Relaxed structures: MoReS4

In a sheet of MoReS4, every Mo atom was replaced by Ti or W. Each began in the structure of MoReS4, and the atoms and the in-plane lattice relaxed within its symmetry.

A sheet of MoReS4, relaxed in r2SCAN (GPAW):
6
Lattice="3.1829 0 0 0 5.5739 0 0 0 16.2736" pbc="T T F"
S 0 3.716 6.553
S 1.591 0.939 6.661
Re 0 1.963 8.136
Mo 1.591 4.553 8.136
S 1.591 0.939 9.612
S 0 3.716 9.72

A sheet of TiReS4, relaxed in PBE (VASP):
6
Lattice="3.2023 0 0 0 5.6415 0 0 0 16.2728" pbc="T T F"
S 1.601 0.981 6.629
S 0 3.746 6.593
Re 0 1.911 8.136
Ti 1.601 4.655 8.136
S 1.601 0.981 9.644
S 0 3.746 9.68

A sheet of WReS4, relaxed in PBE (VASP):
6
Lattice="3.1598 0 0 0 5.5487 0 0 0 16.3105" pbc="T T F"
S 0 3.712 6.523
S 1.58 0.92 6.654
Re 0 1.973 8.155
W 1.58 4.52 8.155
S 1.58 0.92 9.657
S 0 3.712 9.788

A sheet of WReS4, relaxed in r2SCAN (GPAW):
6
Lattice="3.214 0 0 0 5.5271 0 0 0 16.3105" pbc="T T F"
S 0 3.692 6.577
S 1.607 0.929 6.675
Re 0 1.929 8.155
W 1.607 4.523 8.155
S 1.607 0.929 9.636
S 0 3.692 9.734
